Relaxed structures: Ga4AsSb3

In Ga4AsSb3, every Ga atom was replaced by Al or In. Each began in the structure of Ga4AsSb3, and the atoms and the lattice relaxed within its symmetry.

In4AsSb3 (P-43m), held on the lattice of Ga4AsSb3, relaxed in PBEsol:
{"group": "P-43m", "cell": {"a": 6.002}, "sites": [["As", "1a", 0, 0, 0], ["In", "4e", 0.2405, 0.2405, 0.2405], ["Sb", "3c", 0, 0.5, 0.5]]}
